Relaxed structures from a DFT study of interstitial B in SrTiO3 (Pm-3m)

They can include metastable forms and reference structures, such as a clean host or a free molecule. Learned potentials proposed many of the starting structures, and made any amorphous part.

A periodic cell (BO36Sr12Ti12, charge +3), relaxed in r2SCAN:
61
Lattice="3.9067 7.8133 3.9067 3.9067 3.9067 -7.8133 -3.9067 7.8133 -3.9067" pbc="T T T"
Ti 1.946 9.813 -9.77
O 1.927 11.751 -9.767
O 1.986 7.791 -9.683
Sr -0.003 7.868 -7.82
O -1.752 9.788 -7.766
O 1.811 9.802 -7.772
Sr 0.014 11.723 -7.786
Sr 3.93 11.702 -7.76
O 2.194 13.681 -7.779
Sr 3.948 15.643 -7.76
O 2.695 5.856 -7.652
B 3.925 5.863 -7.029
O 3.902 17.553 -5.954
O 1.907 7.798 -5.852
Ti 5.805 9.73 -5.859
Ti -2.021 9.765 -5.938
O 3.911 9.782 -5.939
O -1.96 7.817 -5.775
Ti 1.871 9.777 -5.823
O 1.95 11.727 -5.824
O 5.88 11.72 -5.764
Ti 2.027 13.685 -5.774
O 1.957 15.613 -5.814
Ti 1.79 5.871 -5.734
O 3.916 5.883 -5.653
O -0.045 9.786 -5.58
O 3.955 13.663 -5.563
O -1.859 5.825 -3.906
O 1.785 5.831 -3.896
Sr -0.021 7.787 -3.873
Sr 3.929 7.831 -3.884
O 5.758 9.716 -3.878
O 2.137 9.761 -3.878
Sr 3.91 11.661 -3.916
Sr -0.005 11.777 -3.905
O 1.792 13.679 -3.891
O -2.674 9.762 -3.759
O -0.005 9.768 -2.208
O 3.912 13.662 -2.186
O 3.893 5.855 -2.09
Ti 2.019 9.759 -1.992
Ti 5.86 9.777 -1.954
O -1.952 11.698 -1.965
O 5.856 11.719 -1.96
Ti 1.918 13.637 -1.975
O 1.907 3.904 -1.859
Ti 2.007 5.882 -1.927
O -0.03 5.954 -1.877
O 1.967 7.825 -1.949
O 1.985 11.703 -1.931
O 0.007 13.591 -1.89
Ti -1.775 9.779 -1.796
O 3.913 9.753 -1.758
Sr -0.036 4.303 -0.11
Sr -0.022 15.239 -0.128
O 2.028 5.913 0.012
Sr 3.907 7.78 -0.027
O 1.718 9.758 0.034
Sr 3.871 11.726 0.011
O 3.904 9.746 1.63
Ti 2.007 9.761 1.864

A periodic cell (BO36Sr12Ti12, charge +1), relaxed in r2SCAN:
61
Lattice="3.9067 7.8133 3.9067 3.9067 3.9067 -7.8133 -3.9067 7.8133 -3.9067" pbc="T T T"
O 1.799 11.755 -9.716
O 1.863 5.96 -7.802
O 1.928 9.687 -7.832
Sr 3.959 11.714 -7.753
O 2.182 13.736 -7.827
Sr 0.008 11.64 -7.741
Sr 3.948 15.653 -7.731
B 3.932 5.735 -6.313
O 2.128 3.954 -5.95
O -0.004 13.567 -6.008
O 3.915 9.623 -5.911
Ti 5.825 9.737 -5.876
O 0.025 9.859 -5.92
O 2.062 11.705 -5.948
Ti 1.96 13.698 -5.86
O 3.901 17.473 -5.879
Ti 1.653 5.87 -5.792
O 1.773 7.773 -5.803
Ti -1.944 9.757 -5.79
Ti 1.934 9.765 -5.845
O 5.758 11.705 -5.816
Ti 5.854 13.686 -5.785
O 3.911 13.779 -5.815
O 1.836 15.635 -5.812
O 3.828 6.031 -5.11
O -1.718 9.706 -3.958
Sr 0.011 11.733 -3.954
Sr 3.883 11.722 -3.966
O 1.874 13.593 -3.951
O 1.947 2.028 -3.932
O 1.647 5.776 -3.902
O -1.947 5.924 -3.939
Sr 0.001 7.813 -3.879
O 5.864 9.707 -3.937
O 1.996 9.828 -3.929
Sr 3.876 15.662 -3.921
Sr 3.951 8.003 -3.776
O -1.832 11.671 -2.051
O 3.792 13.466 -2.058
O 2.031 15.605 -2.054
O -1.847 3.917 -2.039
Ti 1.975 5.88 -1.973
O 2.123 7.817 -2.017
O 0.097 9.558 -1.994
O 3.925 9.944 -1.964
Ti 1.857 13.65 -1.966
O -0.024 13.752 -1.991
O 1.854 3.912 -1.915
Ti -1.933 5.907 -1.932
O -0.027 6.018 -1.878
Ti -1.684 9.777 -1.89
Ti 2.034 9.797 -1.907
Ti 5.91 9.827 -1.913
O 1.768 11.702 -1.899
Sr -0.01 4.025 -0.119
Sr -0.017 15.472 -0.136
O 1.992 5.908 -0.031
Sr 3.918 7.832 0.021
O 1.973 9.707 0.002
Sr 3.876 11.674 0.068
O 3.913 9.671 2.026

A periodic cell (BO36Sr12Ti12, charge -1), relaxed in r2SCAN:
61
Lattice="3.9067 7.8133 3.9067 3.9067 3.9067 -7.8133 -3.9067 7.8133 -3.9067" pbc="T T T"
O -0.007 9.805 -9.639
O 2.053 9.687 -7.794
O 1.802 13.741 -7.812
Sr 3.923 15.63 -7.785
Sr 0.035 11.634 -7.728
O 3.913 6.712 -5.958
O 3.912 13.713 -5.999
B 3.899 5.415 -5.921
Ti 1.842 5.927 -5.878
O -1.853 7.816 -5.876
Ti 1.964 9.718 -5.857
Ti -1.94 9.751 -5.853
O -0.019 9.896 -5.919
O 2.034 11.713 -5.909
Ti 1.964 13.677 -5.878
O 1.646 7.865 -5.774
O 3.911 9.629 -5.752
O 5.776 11.714 -5.788
O 1.928 15.601 -5.793
O 0.024 13.605 -5.7
O -0.067 5.744 -5.645
O 2.165 5.813 -3.919
Sr -0.033 7.823 -3.876
O -1.862 9.728 -3.876
O 5.974 9.696 -3.904
O 1.868 9.832 -3.887
Sr 0.033 11.728 -3.937
Sr 3.913 11.697 -3.933
O 2.128 13.609 -3.892
O 5.724 13.731 -3.884
Sr 3.893 15.66 -3.944
Sr 3.924 7.883 -3.795
O 0.039 5.793 -2.139
O 0.028 13.838 -2.122
Ti -1.955 5.921 -1.98
Ti 1.967 5.86 -2.013
O 2 7.774 -2.008
O 3.866 9.716 -2.029
Ti -1.857 9.825 -1.955
Ti 1.948 9.766 -1.951
Ti 5.853 9.832 -1.961
O 5.632 11.636 -1.992
O -1.622 11.778 -1.985
Ti 1.955 13.661 -1.977
O 1.928 3.893 -1.917
O -1.743 7.725 -1.864
O 1.853 11.704 -1.893
O 0.001 1.889 -1.829
O 0.059 9.633 -1.792
Sr -0.002 4.006 -0.217
Sr -0.042 15.503 -0.151
O 1.811 5.903 -0.007
Sr 0.018 7.803 0.016
Sr 3.914 7.821 -0.035
O 2.093 9.7 0.016
O 5.767 9.771 0.025
Sr 3.903 11.687 -0.009
O 1.774 13.699 0.006
Ti 1.959 5.813 1.911
Ti 1.948 9.764 1.94
O 1.97 11.692 1.912

A periodic cell (BO36Sr12Ti12, atomic moments summing to 0.8 μB), relaxed in r2SCAN:
61
Lattice="3.9067 7.8133 3.9067 3.9067 3.9067 -7.8133 -3.9067 7.8133 -3.9067" pbc="T T T"
O -0.008 9.815 -9.645
O 2.046 9.688 -7.795
O 1.808 13.734 -7.823
Sr 3.933 15.64 -7.772
Sr 0.033 11.632 -7.714
O 3.919 6.721 -5.96
O 3.912 13.698 -5.999
B 3.903 5.455 -5.922
Ti 1.759 5.923 -5.872
O -1.864 7.812 -5.878
Ti -1.946 9.749 -5.852
Ti 1.956 9.723 -5.861
O -0.016 9.876 -5.912
O 2.027 11.704 -5.908
Ti 1.966 13.681 -5.884
O 1.642 7.841 -5.78
O 3.909 9.621 -5.759
O 5.783 11.701 -5.791
O 1.938 15.606 -5.8
O 0.026 13.616 -5.717
O -0.075 5.752 -5.635
Sr 0.037 11.735 -3.956
Sr 3.882 15.67 -3.955
O 2.154 5.8 -3.931
Sr -0.036 7.824 -3.876
O -1.851 9.72 -3.858
O 5.968 9.697 -3.905
O 1.876 9.822 -3.888
Sr 3.901 11.693 -3.944
O 2.118 13.611 -3.897
O 5.709 13.721 -3.87
Sr 3.929 7.876 -3.785
O 0.033 5.804 -2.128
O 0.021 13.818 -2.115
Ti -1.956 5.924 -1.986
Ti 1.97 5.861 -2.014
O 2.002 7.775 -2.005
O 3.882 9.724 -2.028
Ti 1.989 9.772 -1.955
Ti 5.864 9.834 -1.959
O 5.652 11.656 -2.002
O -1.611 11.759 -1.981
Ti 1.915 13.661 -1.989
O 1.93 3.893 -1.912
O -1.761 7.746 -1.858
Ti -1.77 9.829 -1.945
O 1.861 11.703 -1.894
O -0.002 1.897 -1.818
O 0.073 9.635 -1.786
Sr -0.009 4.011 -0.221
O 1.821 5.892 -0.006
Sr 0.027 7.792 0.019
Sr 3.916 7.821 -0.035
O 2.097 9.701 0.02
O 5.768 9.778 0.027
Sr 3.9 11.682 0.001
O 1.775 13.705 0.007
Ti 1.94 5.813 1.911
Ti 1.946 9.764 1.939
O 1.966 11.694 1.916
Sr 3.858 7.689 3.75

A periodic cell (BO78Sr26Ti26, charge +3), relaxed in r2SCAN:
131
Lattice="11.72 3.9067 0 0 11.72 -3.9067 3.9067 0 11.72" pbc="T T T"
O 1.999 7.824 -1.958
Ti 1.971 9.771 -1.96
Ti 5.861 9.772 -1.967
O 7.81 9.759 -2.031
Ti 9.747 9.819 -1.993
O 1.963 11.737 -1.975
O 9.71 11.731 -1.962
O 11.713 13.637 -2.025
O 3.907 9.772 -1.884
O 11.718 9.865 -1.941
O 5.857 11.724 -1.944
Ti 9.767 13.681 -1.947
O 7.796 13.692 -1.815
Sr 11.725 8.24 -0.144
Sr 7.793 3.836 -0.027
Sr 3.908 3.979 -0.029
O 2.043 5.903 -0.004
O 5.685 5.876 0.001
Sr 3.897 7.829 -0.004
Sr 7.79 7.891 -0.018
O 1.868 9.773 -0.001
O 5.921 9.763 -0.003
O 9.709 9.809 -0.007
Sr 3.938 11.647 0.028
Sr 7.818 11.709 -0.003
Sr 11.712 11.776 -0.013
O 9.86 13.681 -0.003
O 1.215 1.953 0.122
O 10.502 5.864 0.122
B 11.719 5.863 0.751
O 3.899 1.944 1.651
O 7.811 5.845 1.677
O 7.793 13.667 1.794
Ti 5.91 1.95 1.923
O 1.984 3.891 1.92
O 9.755 3.917 1.914
Ti 5.798 5.862 1.947
O 9.735 7.793 1.922
O 3.902 9.753 1.886
Ti 5.849 9.754 1.937
O 11.723 9.771 1.888
O 5.835 3.907 1.952
Ti 1.935 5.875 1.952
O 1.945 7.818 1.979
O 5.886 7.813 1.971
Ti 1.932 9.756 1.951
O 7.81 9.781 2.006
Ti 9.738 9.778 1.951
O 5.841 11.724 1.954
O 9.762 11.726 1.974
Ti 9.738 13.672 1.957
Ti 2.135 1.96 2.071
O 3.909 5.883 2.075
Ti 9.584 5.865 2.079
O 11.721 5.863 2.124
O 11.703 13.671 2.051
O 2.18 1.958 3.903
O 5.648 1.954 3.897
Sr 11.708 3.86 3.923
Sr 3.937 3.97 3.939
O 6.032 5.843 3.891
O 9.572 5.851 3.899
Sr 3.892 7.832 3.909
Sr 7.788 7.862 3.94
Sr 11.702 7.857 3.914
O 9.829 9.744 3.9
O 13.591 9.73 3.898
O 5.814 9.788 3.902
Sr 3.902 11.648 3.869
Sr 7.813 11.695 3.883
Sr 11.686 11.709 3.895
O 9.582 13.684 3.923
O 13.73 13.708 3.902
Sr 7.786 3.866 3.951
O 11.726 5.861 5.638
O 11.699 13.67 5.737
Ti 5.838 1.938 5.809
O 13.669 3.917 5.849
O 3.916 5.88 5.757
Ti 5.889 5.858 5.844
O 5.897 7.8 5.836
Ti 5.875 9.735 5.828
O 7.811 9.773 5.79
Ti 9.769 9.764 5.849
Ti 13.666 9.763 5.83
O 9.744 11.721 5.848
O 13.637 11.705 5.83
Ti 13.609 13.637 5.824
O 5.85 3.9 5.855
O 9.771 3.908 5.867
Ti 9.783 5.861 5.933
Ti 13.666 5.854 5.884
O 9.764 7.804 5.858
O 13.679 7.801 5.863
O 3.902 9.679 5.872
O 11.712 9.755 5.915
O 5.822 11.732 5.926
Ti 9.701 13.669 5.871
O 7.837 5.846 6.012
O 3.895 1.954 6.072
Sr 3.89 11.298 7.68
O 6.074 1.954 7.828
Sr 7.815 3.927 7.811
Sr 11.693 3.855 7.817
Sr 3.919 3.975 7.773
O 5.778 5.852 7.802
O 9.986 5.861 7.827
O 13.417 5.852 7.827
Sr 3.908 7.76 7.79
Sr 7.828 7.825 7.813
Sr 11.712 7.862 7.807
O 5.913 9.731 7.805
O 9.695 9.77 7.809
O 13.727 9.755 7.8
Sr 7.832 11.644 7.786
Sr 11.712 11.713 7.781
O 13.575 13.633 7.808
O 9.927 13.661 7.813
O 3.893 1.953 9.398
Ti 5.8 1.953 9.646
O 7.833 5.854 9.63
Ti 5.919 5.905 9.721
Ti 13.719 5.867 9.669
O 5.823 3.9 9.829
O 9.768 3.909 9.776
O 13.696 3.917 9.837
Ti 9.824 5.871 9.812
O 9.78 7.808 9.759
O 13.703 7.803 9.823
O 7.75 1.96 10.045
O 11.78 5.859 10.069

A periodic cell (BO36Sr12Ti12, charge +3), relaxed in HSE06:
61
Lattice="3.9067 7.8133 3.9067 3.9067 3.9067 -7.8133 -3.9067 7.8133 -3.9067" pbc="T T T"
O 1.942 11.744 -9.753
O 1.975 7.788 -9.69
Sr -0.003 7.873 -7.823
O -1.777 9.776 -7.771
O 1.826 9.793 -7.769
Sr 0.013 11.713 -7.78
Sr 3.932 11.7 -7.759
O 2.174 13.677 -7.778
Sr 3.949 15.643 -7.757
O 2.702 5.858 -7.624
B 3.923 5.863 -7.006
Ti -2.027 9.764 -5.97
Ti 5.791 9.727 -5.867
O 3.914 9.771 -5.927
O 3.903 17.564 -5.943
O -1.963 7.821 -5.782
O 1.903 7.803 -5.837
Ti 1.857 9.777 -5.833
O 1.95 11.726 -5.825
O 5.884 11.723 -5.776
Ti 2.038 13.686 -5.763
O 1.963 15.611 -5.821
Ti 1.788 5.876 -5.717
O 3.916 5.871 -5.639
O -0.043 9.786 -5.603
O 3.952 13.663 -5.58
O -1.877 5.829 -3.905
O 1.799 5.839 -3.896
Sr -0.027 7.79 -3.869
Sr 3.929 7.832 -3.882
O 5.778 9.728 -3.881
O 2.111 9.761 -3.878
Sr 3.904 11.66 -3.928
Sr 0.006 11.774 -3.911
O 1.823 13.68 -3.89
O -2.683 9.767 -3.731
O -0.013 9.771 -2.185
O 3.918 13.667 -2.156
O 3.89 5.857 -2.066
Ti -1.95 5.92 -1.961
Ti 2.032 9.755 -2.012
Ti 5.873 9.788 -1.974
Ti 1.905 13.633 -1.971
O 1.911 3.9 -1.873
O -0.03 5.934 -1.886
Ti 2.019 5.881 -1.925
O 1.961 7.823 -1.948
O -1.943 11.707 -1.946
O 1.988 11.706 -1.933
O 5.834 11.713 -1.945
O 0.012 13.603 -1.905
O 3.91 9.743 -1.794
Ti -1.77 9.78 -1.781
Sr -0.043 4.295 -0.124
Sr -0.018 15.249 -0.138
O 2.012 5.896 0.008
Sr 3.907 7.774 -0.03
O 1.741 9.763 0.029
Sr 3.87 11.732 0.011
O 3.902 9.75 1.642
Ti 2.007 9.764 1.832

A periodic cell (BO36Sr12Ti12, charge +2, net moment 1 μB), relaxed in HSE06:
61
Lattice="3.9067 7.8133 3.9067 3.9067 3.9067 -7.8133 -3.9067 7.8133 -3.9067" pbc="T T T"
Ti 1.951 9.819 -9.76
O 1.948 11.753 -9.753
O 1.952 15.607 -9.765
O 1.978 7.795 -9.695
Sr -0.009 7.871 -7.814
O -1.771 9.789 -7.778
O 1.823 9.796 -7.788
Sr 0.012 11.703 -7.775
O 2.194 13.682 -7.779
Sr 3.93 11.691 -7.749
Sr 3.947 15.648 -7.749
O 2.709 5.863 -7.643
B 3.928 5.864 -7.024
Ti -2.027 9.769 -5.956
Ti 5.801 9.725 -5.856
O 3.907 9.778 -5.935
O 3.909 17.568 -5.95
O -1.976 7.825 -5.799
O 1.904 7.8 -5.849
Ti 1.869 9.769 -5.806
O 1.949 11.726 -5.825
O 5.885 11.725 -5.778
Ti 2.021 13.674 -5.756
O 1.967 15.626 -5.819
Ti 1.791 5.857 -5.722
O 3.921 5.87 -5.657
O -0.056 9.786 -5.596
O 3.965 13.664 -5.569
Sr -0.034 3.921 -3.884
O -1.871 5.833 -3.898
O 1.801 5.84 -3.899
Sr -0.021 7.784 -3.87
Sr 3.921 7.837 -3.885
O 5.769 9.726 -3.892
O 2.118 9.753 -3.891
Sr 3.9 11.653 -3.922
Sr 0.007 11.774 -3.906
O 1.811 13.68 -3.889
O -2.68 9.766 -3.748
O -0.007 9.773 -2.2
O 3.91 13.67 -2.156
O 3.902 5.862 -2.076
O 1.966 7.819 -1.951
Ti 2.027 9.759 -1.997
O 5.834 11.725 -1.955
Ti 1.911 13.633 -1.971
O 1.91 3.901 -1.88
O -0.02 5.942 -1.882
Ti 2.01 5.89 -1.934
Ti 5.864 9.764 -1.945
O 1.984 11.709 -1.945
O -0.003 13.594 -1.894
O 3.917 9.745 -1.788
Ti -1.765 9.775 -1.779
Sr -0.041 4.308 -0.119
Sr -0.022 15.239 -0.127
O 2.023 5.896 0.017
Sr 3.91 7.771 -0.011
O 1.73 9.763 0.028
O 3.897 9.755 1.626
Ti 2.001 9.763 1.838

A periodic cell (BO36Sr12Ti12, charge +1), relaxed in HSE06:
61
Lattice="3.9067 7.8133 3.9067 3.9067 3.9067 -7.8133 -3.9067 7.8133 -3.9067" pbc="T T T"
O 1.847 11.757 -9.758
Sr -0.03 7.855 -7.816
O 1.945 9.73 -7.845
O 2.159 13.697 -7.834
Sr 0.019 11.642 -7.726
Sr 3.966 11.706 -7.747
Sr 3.955 15.662 -7.714
B 3.942 5.765 -6.346
O 0.028 9.828 -5.95
O -0.003 13.59 -5.997
O 2.053 3.948 -5.921
O 3.918 9.639 -5.91
Ti 5.804 9.732 -5.862
O 2.034 11.695 -5.914
O 5.79 11.7 -5.854
O 3.895 17.52 -5.865
Ti 1.626 5.873 -5.782
O 1.799 7.757 -5.849
Ti -1.953 9.765 -5.761
Ti 1.916 9.763 -5.834
Ti 1.978 13.703 -5.843
O 3.911 13.738 -5.847
Ti 5.858 13.687 -5.76
O 1.878 15.623 -5.846
O 3.819 6.013 -5.154
O -1.696 9.742 -3.969
O 5.865 9.722 -3.952
Sr 3.882 11.715 -3.952
O 1.898 13.626 -3.952
O 1.665 5.808 -3.909
Sr -0.002 7.828 -3.868
O 1.977 9.781 -3.948
Sr 0.013 11.745 -3.948
O 5.735 13.712 -3.908
Sr -0.03 3.87 -3.814
Sr 3.952 7.992 -3.768
O -1.891 3.91 -2
O 1.884 3.908 -1.953
Ti 2 5.89 -1.971
O 2.086 7.802 -2.001
O 0.105 9.604 -1.974
O 3.923 9.886 -1.985
O -1.844 11.662 -2.021
O 3.787 13.525 -2.033
O -0.022 13.719 -2.002
O 1.995 15.609 -2.019
O 0.007 1.895 -1.864
Ti -1.922 5.921 -1.923
O -0.035 5.967 -1.909
Ti -1.65 9.778 -1.863
Ti 2.057 9.807 -1.888
Ti 5.924 9.837 -1.894
O 1.824 11.699 -1.945
Ti 1.84 13.664 -1.949
Sr -0.007 4.053 -0.132
Sr -0.04 15.46 -0.139
O 1.97 5.869 -0.039
Sr 3.916 7.836 0.03
O 1.993 9.739 -0.014
O 5.84 9.807 -0.042
O 1.93 13.702 -0.032

A periodic cell (BO36Sr12Ti12, charge -1), relaxed in HSE06:
61
Lattice="3.9067 7.8133 3.9067 3.9067 3.9067 -7.8133 -3.9067 7.8133 -3.9067" pbc="T T T"
O -0.008 9.818 -9.653
O 2.041 9.688 -7.792
O 1.826 13.737 -7.819
Sr 3.924 15.635 -7.782
Sr 0.034 11.623 -7.7
O 3.912 13.698 -5.975
B 3.901 5.393 -5.913
Ti 1.861 5.937 -5.887
O 3.916 6.69 -5.946
O -1.861 7.821 -5.869
Ti 1.965 9.715 -5.859
Ti -1.94 9.752 -5.856
O -0.023 9.887 -5.907
O 2.022 11.716 -5.905
Ti 1.96 13.681 -5.884
O 1.657 7.877 -5.776
O 3.91 9.637 -5.763
O 5.794 11.717 -5.79
O 1.94 15.589 -5.799
O -0.069 5.757 -5.676
O 0.022 13.616 -5.723
O 2.142 5.821 -3.921
Sr -0.036 7.823 -3.878
O -1.877 9.738 -3.871
O 5.956 9.705 -3.901
O 1.884 9.825 -3.887
Sr 0.039 11.737 -3.942
Sr 3.907 11.698 -3.934
O 2.1 13.613 -3.89
O 5.747 13.729 -3.875
Sr 3.888 15.661 -3.946
Sr 3.927 7.89 -3.776
O 0.042 5.778 -2.116
O 0.03 13.828 -2.095
Ti -1.958 5.934 -1.983
Ti 1.962 5.861 -2.019
O 1.981 7.768 -2.003
O 3.865 9.695 -2.013
Ti -1.873 9.835 -1.961
Ti 1.939 9.768 -1.952
Ti 5.847 9.842 -1.959
O 5.622 11.622 -1.984
O -1.63 11.789 -1.983
Ti 1.97 13.66 -1.982
O 1.934 3.893 -1.92
O -1.732 7.71 -1.874
O 1.868 11.704 -1.896
O 0 1.9 -1.843
O 0.064 9.645 -1.817
Sr -0.002 4.01 -0.221
Sr -0.036 15.492 -0.169
O 1.829 5.899 -0.002
Sr 0.019 7.805 0.019
Sr 3.915 7.82 -0.033
O 2.07 9.703 0.016
O 5.779 9.772 0.029
Sr 3.892 11.689 -0.015
O 1.799 13.694 0.008
Ti 1.961 5.807 1.906
Ti 1.95 9.767 1.935
O 1.963 11.684 1.921

A periodic cell (BO36Sr12Ti12, net moment 1 μB), relaxed in HSE06:
61
Lattice="3.9067 7.8133 3.9067 3.9067 3.9067 -7.8133 -3.9067 7.8133 -3.9067" pbc="T T T"
O -0.01 9.822 -9.661
O 2.031 9.694 -7.79
O 1.843 13.723 -7.829
Sr 3.936 15.65 -7.764
Sr 0.029 11.623 -7.692
O 3.911 13.686 -5.968
B 3.907 5.456 -5.914
Ti 1.749 5.937 -5.879
O 3.931 6.711 -5.947
O -1.872 7.814 -5.867
Ti 1.952 9.725 -5.869
Ti -1.945 9.75 -5.859
O -0.017 9.865 -5.898
O 2.02 11.704 -5.896
Ti 1.963 13.685 -5.89
O 1.649 7.845 -5.79
O 3.911 9.629 -5.775
O 5.799 11.702 -5.8
O 1.945 15.591 -5.809
O -0.071 5.761 -5.672
O 0.022 13.62 -5.749
Sr 0.039 11.741 -3.972
Sr 3.901 11.692 -3.952
Sr 3.876 15.675 -3.961
O 2.119 5.813 -3.933
Sr -0.036 7.827 -3.877
O -1.86 9.731 -3.854
O 5.946 9.707 -3.9
O 1.899 9.807 -3.889
O 2.085 13.617 -3.892
O 5.73 13.708 -3.857
Sr 3.932 7.881 -3.77
O 0.035 5.797 -2.098
O 0.029 13.806 -2.087
Ti -1.955 5.938 -1.99
Ti 1.963 5.862 -2.019
O 1.991 7.767 -1.992
O 3.876 9.706 -2.005
Ti -1.765 9.848 -1.954
Ti 1.989 9.774 -1.96
Ti 5.864 9.846 -1.961
O 5.64 11.641 -1.982
O -1.609 11.771 -1.973
Ti 1.91 13.662 -1.994
O 1.932 3.891 -1.921
O -1.757 7.731 -1.873
O 1.88 11.7 -1.904
O 0 1.904 -1.832
O 0.074 9.643 -1.816
Sr -0.01 4.014 -0.227
O 1.847 5.882 0.002
Sr 0.027 7.79 0.02
Sr 3.912 7.818 -0.031
O 2.071 9.709 0.021
O 5.782 9.769 0.029
Sr 3.891 11.686 0.008
O 1.804 13.695 0.011
Ti 1.937 5.812 1.909
Ti 1.948 9.767 1.931
O 1.957 11.681 1.931
Sr 3.859 7.683 3.738

A periodic cell (BO36Sr12Ti12, charge +3), relaxed in DD-RSH-CAM:
61
Lattice="3.9067 7.8133 3.9067 3.9067 3.9067 -7.8133 -3.9067 7.8133 -3.9067" pbc="T T T"
O 1.973 7.782 -9.699
O 1.955 11.744 -9.737
O 1.973 15.612 -9.739
Ti 2.134 13.688 -9.584
Sr -0.008 7.867 -7.834
O -1.795 9.77 -7.779
O 1.837 9.788 -7.77
Sr 0.015 11.713 -7.774
Sr 3.932 11.693 -7.753
O 2.167 13.675 -7.774
Sr 3.952 15.652 -7.755
O 2.705 5.856 -7.592
B 3.922 5.861 -6.987
Ti -2.034 9.764 -5.988
Ti 5.796 9.722 -5.871
O 3.919 9.761 -5.923
O 3.903 17.578 -5.939
O -1.967 7.831 -5.788
O 1.896 7.797 -5.825
Ti 1.863 9.769 -5.833
O 1.95 11.721 -5.822
O 5.884 11.727 -5.789
Ti 2.036 13.686 -5.767
O 1.966 15.613 -5.828
Ti 1.789 5.874 -5.703
O 3.917 5.869 -5.629
O -0.048 9.788 -5.637
O 3.957 13.661 -5.61
O -1.892 5.834 -3.904
O 1.81 5.843 -3.89
Sr -0.025 7.798 -3.868
Sr 3.931 7.84 -3.879
O 5.793 9.739 -3.886
O 2.093 9.766 -3.88
Sr 3.9 11.661 -3.939
Sr 0.008 11.771 -3.913
O 1.843 13.676 -3.89
O -2.688 9.767 -3.699
O -0.021 9.769 -2.157
O 3.925 13.667 -2.126
Ti -1.955 5.922 -1.962
O 3.887 5.86 -2.041
Ti 2.025 9.757 -2.018
Ti 5.876 9.794 -1.981
Ti 1.914 13.637 -1.975
O 1.912 3.894 -1.88
O -0.035 5.923 -1.891
Ti 2.013 5.879 -1.927
O 1.965 7.819 -1.944
O 1.987 11.711 -1.94
O 5.822 11.717 -1.933
O 0.019 13.614 -1.916
O 3.906 9.74 -1.826
Sr -0.016 15.255 -0.157
Sr -0.046 4.289 -0.136
O 1.996 5.891 0.005
Sr 3.914 7.773 -0.032
O 1.759 9.763 0.019
Sr 3.867 11.731 0.01
O 3.897 9.754 1.656
Ti 2.008 9.763 1.81

A periodic cell (BO36Sr12Ti12, charge +1), relaxed in DD-RSH-CAM:
61
Lattice="3.9067 7.8133 3.9067 3.9067 3.9067 -7.8133 -3.9067 7.8133 -3.9067" pbc="T T T"
O 1.898 11.761 -9.762
Ti 1.977 9.829 -9.739
Sr -0.033 7.861 -7.822
O 1.95 9.743 -7.842
O 2.157 13.688 -7.833
Sr 0.019 11.638 -7.722
Sr 3.97 11.704 -7.744
Sr 3.958 15.655 -7.709
B 3.942 5.752 -6.357
O 0.028 9.809 -5.953
O -0.005 13.606 -5.99
O 2.002 3.945 -5.906
O 1.81 7.761 -5.861
O 3.919 9.659 -5.906
Ti 5.812 9.727 -5.866
O 2.015 11.699 -5.903
O 5.811 11.7 -5.86
O 3.908 13.715 -5.853
O 1.904 15.622 -5.86
O 3.892 17.553 -5.867
Ti 1.624 5.875 -5.782
Ti -1.947 9.764 -5.762
Ti 1.919 9.76 -5.835
Ti 1.981 13.7 -5.847
Ti 5.853 13.686 -5.764
O 3.814 5.992 -5.172
O 5.865 9.732 -3.951
O -1.681 9.758 -3.967
Sr 0.015 11.744 -3.955
O 1.668 5.824 -3.907
Sr -0.002 7.835 -3.867
O 1.981 9.772 -3.947
Sr 3.881 11.713 -3.949
O 1.9 13.639 -3.949
O 5.718 13.697 -3.908
Sr -0.029 3.873 -3.806
Sr 3.952 7.975 -3.776
O -1.912 3.909 -1.983
O 1.903 3.907 -1.963
Ti 1.989 5.89 -1.971
O 2.067 7.801 -1.99
O 0.113 9.639 -1.964
O 3.923 9.853 -1.983
O -1.853 11.664 -2.005
O 1.861 11.702 -1.956
O 3.783 13.572 -2.015
O -0.021 13.697 -2.003
Ti 1.846 13.659 -1.952
O 1.963 15.611 -2.005
O 0.004 1.916 -1.859
O -0.037 5.942 -1.915
Ti -1.639 9.783 -1.864
Ti 2.056 9.802 -1.89
Ti 5.908 9.834 -1.894
Sr -0.042 15.446 -0.156
Sr -0.005 4.064 -0.139
O 1.964 5.86 -0.037
Sr 3.916 7.833 0.021
O 2.006 9.748 -0.013
O 5.838 9.795 -0.039
O 1.913 13.691 -0.026

A periodic cell (BO36Sr12Ti12, net moment 1 μB), relaxed in DD-RSH-CAM:
61
Lattice="3.9067 7.8133 3.9067 3.9067 3.9067 -7.8133 -3.9067 7.8133 -3.9067" pbc="T T T"
O -0.016 9.83 -9.709
O 1.984 9.715 -7.79
O 1.937 13.691 -7.815
Sr 3.93 15.666 -7.765
Sr -0.003 11.594 -7.675
B 3.914 5.46 -5.88
Ti 1.689 5.92 -5.876
O 4.054 6.695 -5.891
Ti 1.952 9.743 -5.875
O -0.002 9.825 -5.851
O 1.999 11.674 -5.875
Ti 1.965 13.696 -5.906
O 3.906 13.655 -5.883
O -1.897 7.813 -5.839
O 1.717 7.802 -5.824
O 3.915 9.637 -5.835
Ti -1.96 9.749 -5.848
O 5.816 11.7 -5.828
O 0.023 13.614 -5.82
O 1.963 15.581 -5.838
O 5.841 15.578 -5.846
Sr 0.024 11.745 -3.975
Sr 3.894 11.704 -3.971
Sr 3.871 15.678 -3.97
O 2.035 5.827 -3.934
Sr -0.03 7.85 -3.894
O 5.884 9.75 -3.883
O -1.893 9.759 -3.872
O 1.979 9.769 -3.891
O 2.005 13.639 -3.892
O 1.94 17.552 -3.869
Sr 3.913 7.911 -3.758
O 5.798 13.658 -3.835
O 0.03 5.783 -2.035
Ti -1.958 5.944 -1.993
Ti 1.957 5.866 -2.018
O 1.99 7.756 -1.967
Ti 1.979 9.786 -1.966
Ti -1.758 9.861 -1.96
Ti 5.842 9.855 -1.957
Ti 1.872 13.671 -2.004
O 0.031 13.812 -2.026
O -0.005 1.918 -1.883
O 1.95 3.882 -1.944
O -1.759 7.728 -1.919
O 0.122 9.656 -1.898
O 3.892 9.67 -1.929
O 5.604 11.649 -1.933
O 1.925 11.706 -1.931
O -1.583 11.815 -1.945
O 3.821 13.623 -1.847
Sr -0.033 4.004 -0.208
O 1.899 5.86 -0.003
Sr 0.023 7.807 -0.009
Sr 3.899 7.823 -0.04
O 2.01 9.737 0.034
Sr 3.871 11.7 0.01
O 1.854 13.652 0.014
Ti 1.931 5.816 1.898
Ti 1.937 9.768 1.926
Sr 3.852 7.694 3.735
